Crystal record: VTiSi (F-43m)

VTiSi was modelled from VNiSi (F-43m; itself made from NiSi2 by substitution) by replacing Ni by Ti.

We optimised the atoms and lattice with plane-wave PBEsol in GPAW, keeping the symmetry. We then ran the hybrid HSEsol (VASP) on the result. For comparison we relaxed it with the machine-learned potential MACE-MPA-0 and r2SCAN (VASP).

Computing times, on virtual CPUs of a shared server
Method | k-points | One run
PBEsol (GPAW) | 11×11×11 | 62 s on 2 CPUs
r2SCAN (VASP) | 11×11×11 | not given
HSEsol (VASP) | 6×6×6 | not given
MACE-MPA-0 | n/a | under 1 s on 1 CPU
One run is the wall time to compute the 3-atom cell from scratch, at fixed geometry with those k-points, plus any analysis of its bands, orbitals and charges, which differs between methods.

A machine-learned potential finds that this structure, once disturbed, distorts and gains at least 829 meV per atom. The density of states is a broadened average over interpolated bands, and can be 20% or more from the value at the Fermi level itself. Bulk VTiSi was computed with parallel spins. At its relaxed geometry under PBEsol, one antiparallel start ends about 35 meV per magnetic atom higher, and no other order was tried.

{"space_group": "F-43m (No. 216)", "abc_angstrom": [5.937, 5.937, 5.937], "angles": [90, 90, 90], "sites": [["Si", "4d", 0.25, 0.25, 0.75], ["V", "4c", 0.25, 0.25, 0.25], ["Ti", "4a", 0, 0, 0]]}

Property | Method and value
Formation energy (eV/atom) | PBEsol gives 0.443, MACE-MPA-0 gives 0.337
Spin moment per atom (μB) | PBEsol gives 1.14, r2SCAN gives 1.45, HSEsol gives 1.51
Volume per atom (Å³) | PBEsol gives 17.44, MACE-MPA-0 gives 17.45
Bulk modulus (GPa) | MACE-MPA-0 gives 112
Density of states at E_F (states/eV per atom) | PBEsol gives 1.08, r2SCAN gives 0.84
Highest phonon at Γ (cm⁻¹) | PBEsol gives 324, MACE-MPA-0 gives 366

It has no band gap in PBEsol, and the states at the Fermi level are mainly Ti d and V d.

At 0 K, PBEsol finds no imaginary vibration at the zone centre. In PBEsol it is unstable against its elements.